Relaxed structures: SrBi2ZrO6

In SrBi2ZrO6, one Bi atom in 8 (site 2 of 2) was replaced by Ge, Sn or Sb. All runs used one cell of 40 atoms, in which the atoms and the lattice relaxed.

SrBi2ZrO6 (R3), relaxed in N12 (VASP):
{"group": "R3", "cell": {"a": 5.966, "c": 15.125}, "sites": [["Bi", "3a", 0, 0, 0.2208], ["Bi", "3a", 0, 0, 0.7191], ["O", "9b", 0.0035, 0.3964, 0.7867], ["O", "9b", 0.0761, 0.6742, 0.2795], ["Sr", "3a", 0, 0, 0.9997], ["Zr", "3a", 0, 0, 0.5099]]}

SrBi2ZrO6 (R3), relaxed in r2SCAN+D3(BJ)-ATM (our DFT code):
{"group": "R3", "cell": {"a": 6.016, "c": 14.958}, "sites": [["Bi", "3a", 0, 0, 0.2206], ["Bi", "3a", 0, 0, 0.72], ["O", "9b", 0.0076, 0.4042, 0.7863], ["O", "9b", 0.0785, 0.6737, 0.2808], ["Sr", "3a", 0, 0, 0.9968], ["Zr", "3a", 0, 0, 0.5092]]}

SrBi2ZrO6 (R3), relaxed in HISS (our DFT code):
{"group": "R3", "cell": {"a": 6.047, "c": 15.314}, "sites": [["Bi", "3a", 0, 0, 0.2892], ["Bi", "3a", 0, 0, 0.7865], ["O", "9b", 0.0854, 0.6768, 0.0523], ["O", "9b", 0.0957, 0.3461, 0.543], ["Sr", "3a", 0, 0, 0.0012], ["Zr", "3a", 0, 0, 0.4891]]}

Ge substituting for Bi (site 2 of 2) in SrBi2ZrO6 (R3), 1 in 8, spin-polarized, relaxed in HSE06 (our DFT code) (doubtful: the result may have an error that comes from the set-up or the analysis):
{"group": "R3", "cell": {"a": 12.036, "c": 16.043}, "sites": [["Bi", "3a", 0, 0, 0.779], ["Bi", "9b", 0.0054, 0.4875, 0.2781], ["Bi", "9b", 0.0165, 0.5194, 0.7788], ["Ge", "3a", 0, 0, 0.3469], ["O", "9b", 0.0083, 0.8569, 0.5729], ["O", "9b", 0.0211, 0.3019, 0.2082], ["O", "9b", 0.0262, 0.2298, 0.7104], ["O", "9b", 0.0423, 0.141, 0.4072], ["O", "9b", 0.0661, 0.7159, 0.7102], ["O", "9b", 0.0665, 0.9031, 0.8595], ["O", "9b", 0.1167, 0.6698, 0.8678], ["O", "9b", 0.1639, 0.4944, 0.7304], ["Sr", "3a", 0, 0, 0.9864], ["Sr", "9b", 0.0074, 0.5214, 0.9908], ["Zr", "3a", 0, 0, 0.517], ["Zr", "9b", 0.1552, 0.3423, 0.8118]]}

Ge substituting for Bi (site 2 of 2) in SrBi2ZrO6 (R3), 1 in 8, spin-polarized, relaxed in PBEsol (our DFT code) (doubtful: the result may have an error that comes from the set-up or the analysis):
{"group": "R3", "cell": {"a": 11.954, "c": 15.306}, "sites": [["Bi", "3a", 0, 0, 0.7761], ["Bi", "9b", 0.0023, 0.492, 0.2772], ["Bi", "9b", 0.0105, 0.5102, 0.7793], ["Ge", "3a", 0, 0, 0.32], ["O", "9b", 0.0015, 0.7965, 0.21], ["O", "9b", 0.0034, 0.1277, 0.3906], ["O", "9b", 0.0103, 0.3058, 0.2139], ["O", "9b", 0.0327, 0.2111, 0.7154], ["O", "9b", 0.0428, 0.8801, 0.8705], ["O", "9b", 0.0513, 0.7062, 0.716], ["O", "9b", 0.1576, 0.1482, 0.5568], ["O", "9b", 0.1598, 0.4742, 0.7239], ["Sr", "3a", 0, 0, 0.9942], ["Sr", "9b", 0.0052, 0.5116, 0.9978], ["Zr", "3a", 0, 0, 0.5032], ["Zr", "9b", 0.1629, 0.3376, 0.8199]]}

Ge substituting for Bi (site 2 of 2) in SrBi2ZrO6 (R3), 1 in 8, spin-polarized, relaxed in r2SCAN (our DFT code) (doubtful: the result may have an error that comes from the set-up or the analysis):
{"group": "R3", "cell": {"a": 12.037, "c": 15.925}, "sites": [["Bi", "3a", 0, 0, 0.7774], ["Bi", "9b", 0.0031, 0.4854, 0.2761], ["Bi", "9b", 0.0136, 0.5191, 0.7776], ["Ge", "3a", 0, 0, 0.3439], ["O", "9b", 0.0079, 0.8557, 0.5718], ["O", "9b", 0.0198, 0.3042, 0.2103], ["O", "9b", 0.0285, 0.228, 0.7108], ["O", "9b", 0.0415, 0.1411, 0.406], ["O", "9b", 0.0641, 0.9009, 0.8608], ["O", "9b", 0.0657, 0.7129, 0.7105], ["O", "9b", 0.1169, 0.6682, 0.8694], ["O", "9b", 0.162, 0.4926, 0.7299], ["Sr", "3a", 0, 0, 0.9871], ["Sr", "9b", 0.0051, 0.5199, 0.9915], ["Zr", "3a", 0, 0, 0.5159], ["Zr", "9b", 0.1561, 0.3425, 0.8131]]}

Ge substituting for Bi (site 2 of 2) in SrBi2ZrO6 (R3), 1 in 8, spin-polarized, relaxed in N12 (VASP) (doubtful: the result may have an error that comes from the set-up or the analysis):
{"group": "R3", "cell": {"a": 11.949, "c": 15.664}, "sites": [["Bi", "3a", 0, 0, 0.7769], ["Bi", "9b", 0.0035, 0.4891, 0.2783], ["Bi", "9b", 0.0126, 0.5137, 0.7788], ["Ge", "3a", 0, 0, 0.334], ["O", "9b", 0.0002, 0.8498, 0.5639], ["O", "9b", 0.0145, 0.3041, 0.2111], ["O", "9b", 0.0193, 0.1346, 0.3992], ["O", "9b", 0.0295, 0.2178, 0.7134], ["O", "9b", 0.0545, 0.8912, 0.8652], ["O", "9b", 0.0574, 0.7105, 0.7137], ["O", "9b", 0.1216, 0.6675, 0.8723], ["O", "9b", 0.1606, 0.4824, 0.7266], ["Sr", "3a", 0, 0, 0.9897], ["Sr", "9b", 0.0057, 0.5161, 0.9935], ["Zr", "3a", 0, 0, 0.5104], ["Zr", "9b", 0.1595, 0.3392, 0.8163]]}

Ge substituting for Bi (site 2 of 2) in SrBi2ZrO6 (R3), 1 in 8, spin-polarized, relaxed in r2SCAN+D3(BJ)-ATM (our DFT code) (doubtful: the result may have an error that comes from the set-up or the analysis):
{"group": "R3", "cell": {"a": 12.007, "c": 15.748}, "sites": [["Bi", "3a", 0, 0, 0.7766], ["Bi", "9b", 0.0023, 0.4851, 0.2754], ["Bi", "9b", 0.0126, 0.5179, 0.7777], ["Ge", "3a", 0, 0, 0.34], ["O", "9b", 0.0067, 0.8542, 0.5699], ["O", "9b", 0.0189, 0.3048, 0.2115], ["O", "9b", 0.0296, 0.226, 0.7113], ["O", "9b", 0.0359, 0.1395, 0.4035], ["O", "9b", 0.0608, 0.8978, 0.8619], ["O", "9b", 0.0651, 0.7117, 0.711], ["O", "9b", 0.1185, 0.6673, 0.8709], ["O", "9b", 0.1608, 0.4903, 0.7292], ["Sr", "3a", 0, 0, 0.9881], ["Sr", "9b", 0.0039, 0.519, 0.993], ["Zr", "3a", 0, 0, 0.5142], ["Zr", "9b", 0.1572, 0.3423, 0.8143]]}

Ge substituting for Bi (site 2 of 2) in SrBi2ZrO6 (R3), 1 in 8, spin-polarized, relaxed in HISS (our DFT code) (doubtful: the result may have an error that comes from the set-up or the analysis):
{"group": "R3", "cell": {"a": 11.999, "c": 15.986}, "sites": [["Bi", "3a", 0, 0, 0.7792], ["Bi", "9b", 0.0053, 0.4878, 0.2773], ["Bi", "9b", 0.0166, 0.5199, 0.7789], ["Ge", "3a", 0, 0, 0.3482], ["O", "9b", 0.0101, 0.8583, 0.5748], ["O", "9b", 0.0226, 0.3025, 0.2078], ["O", "9b", 0.0272, 0.2337, 0.7095], ["O", "9b", 0.047, 0.1412, 0.4082], ["O", "9b", 0.0677, 0.9047, 0.8582], ["O", "9b", 0.0682, 0.7166, 0.7095], ["O", "9b", 0.1151, 0.6691, 0.8673], ["O", "9b", 0.1645, 0.4971, 0.732], ["Sr", "3a", 0, 0, 0.9859], ["Sr", "9b", 0.0069, 0.5218, 0.9909], ["Zr", "3a", 0, 0, 0.5177], ["Zr", "9b", 0.1548, 0.3433, 0.8111]]}

Sn substituting for Bi (site 2 of 2) in SrBi2ZrO6 (R3), 1 in 8, spin-polarized, relaxed in HSE06 (our DFT code):
{"group": "R3", "cell": {"a": 12.025, "c": 15.311}, "sites": [["Bi", "3a", 0, 0, 0.79], ["Bi", "9b", 0.1439, 0.805, 0.6167], ["Bi", "9b", 0.1665, 0.3337, 0.1123], ["O", "9b", 0.0008, 0.2983, 0.2038], ["O", "9b", 0.0103, 0.8089, 0.206], ["O", "9b", 0.0154, 0.6484, 0.3893], ["O", "9b", 0.0317, 0.8444, 0.9027], ["O", "9b", 0.0386, 0.1816, 0.734], ["O", "9b", 0.1285, 0.0024, 0.3773], ["O", "9b", 0.1717, 0.4498, 0.7151], ["O", "9b", 0.1754, 0.1229, 0.5362], ["Sn", "3a", 0, 0, 0.2841], ["Sr", "3a", 0, 0, 0.0099], ["Sr", "9b", 0.1502, 0.3395, 0.3307], ["Zr", "3a", 0, 0, 0.4801], ["Zr", "9b", 0.0001, 0.5023, 0.4904]]}

Sn substituting for Bi (site 2 of 2) in SrBi2ZrO6 (R3), 1 in 8, spin-polarized, relaxed in PBEsol (our DFT code):
{"group": "R3", "cell": {"a": 11.911, "c": 14.979}, "sites": [["Bi", "3a", 0, 0, 0.7803], ["Bi", "9b", 0.0001, 0.5004, 0.278], ["Bi", "9b", 0.1667, 0.8321, 0.1098], ["O", "9b", 0.0003, 0.8157, 0.2148], ["O", "9b", 0.0011, 0.31, 0.2142], ["O", "9b", 0.0288, 0.8615, 0.885], ["O", "9b", 0.0341, 0.6989, 0.7234], ["O", "9b", 0.0376, 0.198, 0.7215], ["O", "9b", 0.1344, 0.01, 0.3828], ["O", "9b", 0.1611, 0.4586, 0.7192], ["O", "9b", 0.1701, 0.1368, 0.5455], ["Sn", "3a", 0, 0, 0.2783], ["Sr", "3a", 0, 0, 0.0057], ["Sr", "9b", 0.0025, 0.4992, 0.0001], ["Zr", "3a", 0, 0, 0.487], ["Zr", "9b", 0.1665, 0.3339, 0.8245]]}

Sn substituting for Bi (site 2 of 2) in SrBi2ZrO6 (R3), 1 in 8, spin-polarized, relaxed in r2SCAN (our DFT code):
{"group": "R3", "cell": {"a": 12.022, "c": 15.063}, "sites": [["Bi", "3a", 0, 0, 0.7875], ["Bi", "9b", 0.1495, 0.8124, 0.6139], ["Bi", "9b", 0.1666, 0.8314, 0.1081], ["O", "9b", 0.0011, 0.3058, 0.2069], ["O", "9b", 0.0072, 0.8133, 0.2096], ["O", "9b", 0.0116, 0.6453, 0.3906], ["O", "9b", 0.0315, 0.8485, 0.9022], ["O", "9b", 0.0398, 0.1843, 0.7297], ["O", "9b", 0.1317, 0.0086, 0.3765], ["O", "9b", 0.1666, 0.4497, 0.716], ["O", "9b", 0.1749, 0.1273, 0.5381], ["Sn", "3a", 0, 0, 0.2775], ["Sr", "3a", 0, 0, 0.0134], ["Sr", "9b", 0.1526, 0.3368, 0.3319], ["Zr", "3a", 0, 0, 0.4812], ["Zr", "9b", 0.166, 0.8327, 0.8259]]}

Sn substituting for Bi (site 2 of 2) in SrBi2ZrO6 (R3), 1 in 8, spin-polarized, relaxed in N12 (VASP):
{"group": "R3", "cell": {"a": 11.885, "c": 15.067}, "sites": [["Bi", "3a", 0, 0, 0.7807], ["Bi", "9b", 0.1652, 0.8312, 0.6131], ["Bi", "9b", 0.1665, 0.8312, 0.1097], ["O", "9b", 0.0002, 0.8139, 0.2139], ["O", "9b", 0.0242, 0.3562, 0.8804], ["O", "9b", 0.0278, 0.8589, 0.8855], ["O", "9b", 0.032, 0.6978, 0.7239], ["O", "9b", 0.038, 0.1969, 0.7227], ["O", "9b", 0.1342, 0.01, 0.3827], ["O", "9b", 0.1626, 0.458, 0.7195], ["O", "9b", 0.1702, 0.135, 0.5438], ["Sn", "3a", 0, 0, 0.2795], ["Sr", "3a", 0, 0, 0.0049], ["Sr", "9b", 0.0022, 0.4976, 0.9988], ["Zr", "3a", 0, 0, 0.4863], ["Zr", "9b", 0.1665, 0.3334, 0.8247]]}

Sn substituting for Bi (site 2 of 2) in SrBi2ZrO6 (R3), 1 in 8, spin-polarized, relaxed in r2SCAN+D3(BJ)-ATM (our DFT code):
{"group": "R3", "cell": {"a": 11.986, "c": 14.916}, "sites": [["Bi", "3a", 0, 0, 0.7867], ["Bi", "9b", 0.1519, 0.8156, 0.6125], ["Bi", "9b", 0.1666, 0.8309, 0.1069], ["O", "9b", 0.0012, 0.3085, 0.2081], ["O", "9b", 0.0061, 0.8151, 0.2108], ["O", "9b", 0.0101, 0.6439, 0.3911], ["O", "9b", 0.0312, 0.8502, 0.9015], ["O", "9b", 0.0403, 0.1855, 0.7279], ["O", "9b", 0.1325, 0.01, 0.3765], ["O", "9b", 0.1648, 0.45, 0.7162], ["O", "9b", 0.1747, 0.129, 0.5391], ["Sn", "3a", 0, 0, 0.2754], ["Sr", "3a", 0, 0, 0.0147], ["Sr", "9b", 0.1539, 0.336, 0.3327], ["Zr", "3a", 0, 0, 0.4818], ["Zr", "9b", 0.1663, 0.833, 0.8264]]}

Sb substituting for Bi (site 2 of 2) in SrBi2ZrO6 (R3), 1 in 8, relaxed in HSE06 (our DFT code) (doubtful: the result may have an error that comes from the set-up or the analysis):
{"group": "R3", "cell": {"a": 12.142, "c": 15.631}, "sites": [["Bi", "3a", 0, 0, 0.7917], ["Bi", "9b", 0.0001, 0.5009, 0.7829], ["Bi", "9b", 0.1351, 0.79, 0.617], ["O", "9b", 0.0111, 0.6977, 0.7197], ["O", "9b", 0.012, 0.1299, 0.3783], ["O", "9b", 0.014, 0.7832, 0.2047], ["O", "9b", 0.0352, 0.8504, 0.9026], ["O", "9b", 0.0396, 0.1813, 0.7371], ["O", "9b", 0.0497, 0.3824, 0.8684], ["O", "9b", 0.1742, 0.1116, 0.5356], ["O", "9b", 0.1825, 0.4502, 0.7145], ["Sb", "3a", 0, 0, 0.2952], ["Sr", "3a", 0, 0, 0.0067], ["Sr", "9b", 0.147, 0.3447, 0.329], ["Zr", "3a", 0, 0, 0.4837], ["Zr", "9b", 0.0029, 0.5056, 0.4869]]}

Sb substituting for Bi (site 2 of 2) in SrBi2ZrO6 (R3), 1 in 8, relaxed in PBEsol (our DFT code):
{"group": "R3", "cell": {"a": 11.988, "c": 15.003}, "sites": [["Bi", "3a", 0, 0, 0.78], ["Bi", "9b", 0.0029, 0.5036, 0.7792], ["Bi", "9b", 0.1653, 0.8297, 0.6127], ["O", "9b", 0.0008, 0.3032, 0.2142], ["O", "9b", 0.0062, 0.7974, 0.2126], ["O", "9b", 0.0273, 0.8635, 0.8829], ["O", "9b", 0.0353, 0.6998, 0.7195], ["O", "9b", 0.0404, 0.1999, 0.721], ["O", "9b", 0.1279, 0.0024, 0.3818], ["O", "9b", 0.1654, 0.461, 0.7204], ["O", "9b", 0.1698, 0.1346, 0.545], ["Sb", "3a", 0, 0, 0.289], ["Sr", "3a", 0, 0, 0.0039], ["Sr", "9b", 0.1647, 0.3348, 0.3343], ["Zr", "3a", 0, 0, 0.4909], ["Zr", "9b", 0.0009, 0.501, 0.491]]}

Sb substituting for Bi (site 2 of 2) in SrBi2ZrO6 (R3), 1 in 8, relaxed in N12 (VASP):
{"group": "R3", "cell": {"a": 11.987, "c": 15.22}, "sites": [["Bi", "3a", 0, 0, 0.7835], ["Bi", "9b", 0.0021, 0.5024, 0.7796], ["Bi", "9b", 0.1546, 0.8151, 0.6154], ["O", "9b", 0.0016, 0.1263, 0.38], ["O", "9b", 0.006, 0.6413, 0.3863], ["O", "9b", 0.0092, 0.7936, 0.2087], ["O", "9b", 0.0258, 0.8543, 0.8916], ["O", "9b", 0.0359, 0.3675, 0.8762], ["O", "9b", 0.0417, 0.1919, 0.7271], ["O", "9b", 0.1709, 0.4565, 0.719], ["O", "9b", 0.1721, 0.1261, 0.5404], ["Sb", "3a", 0, 0, 0.2918], ["Sr", "3a", 0, 0, 0.0054], ["Sr", "9b", 0.1576, 0.3384, 0.3311], ["Zr", "3a", 0, 0, 0.4881], ["Zr", "9b", 0.0023, 0.5034, 0.4907]]}

Sb substituting for Bi (site 2 of 2) in SrBi2ZrO6 (R3), 1 in 8, relaxed in r2SCAN+D3(BJ)-ATM (our DFT code):
{"group": "R3", "cell": {"a": 12.098, "c": 15.16}, "sites": [["Bi", "3a", 0, 0, 0.7889], ["Bi", "9b", 0.0011, 0.5025, 0.7785], ["Bi", "9b", 0.1442, 0.8026, 0.614], ["O", "9b", 0.0008, 0.2951, 0.2056], ["O", "9b", 0.0019, 0.1256, 0.3758], ["O", "9b", 0.0121, 0.7911, 0.208], ["O", "9b", 0.0145, 0.6489, 0.3873], ["O", "9b", 0.0319, 0.8526, 0.9018], ["O", "9b", 0.0415, 0.1844, 0.7317], ["O", "9b", 0.1738, 0.4506, 0.7158], ["O", "9b", 0.1742, 0.1205, 0.5374], ["Sb", "3a", 0, 0, 0.2875], ["Sr", "3a", 0, 0, 0.0118], ["Sr", "9b", 0.1511, 0.3415, 0.3317], ["Zr", "3a", 0, 0, 0.4847], ["Zr", "9b", 0.0026, 0.5036, 0.4905]]}

Sb substituting for Bi (site 2 of 2) in SrBi2ZrO6 (R3), 1 in 8, relaxed in HISS (our DFT code) (doubtful: the result may have an error that comes from the set-up or the analysis):
{"group": "R3", "cell": {"a": 12.125, "c": 15.559}, "sites": [["Bi", "3a", 0, 0, 0.7943], ["Bi", "9b", 0.133, 0.788, 0.6162], ["Bi", "9b", 0.1665, 0.3334, 0.1166], ["O", "9b", 0.0005, 0.2818, 0.2003], ["O", "9b", 0.0113, 0.7005, 0.7197], ["O", "9b", 0.0151, 0.1304, 0.3776], ["O", "9b", 0.0154, 0.7817, 0.2042], ["O", "9b", 0.0369, 0.8491, 0.9049], ["O", "9b", 0.038, 0.1785, 0.7394], ["O", "9b", 0.1748, 0.109, 0.5351], ["O", "9b", 0.1832, 0.4483, 0.7131], ["Sb", "3a", 0, 0, 0.2949], ["Sr", "3a", 0, 0, 0.0075], ["Sr", "9b", 0.1465, 0.3457, 0.3292], ["Zr", "3a", 0, 0, 0.4832], ["Zr", "9b", 0.0031, 0.5065, 0.4863]]}
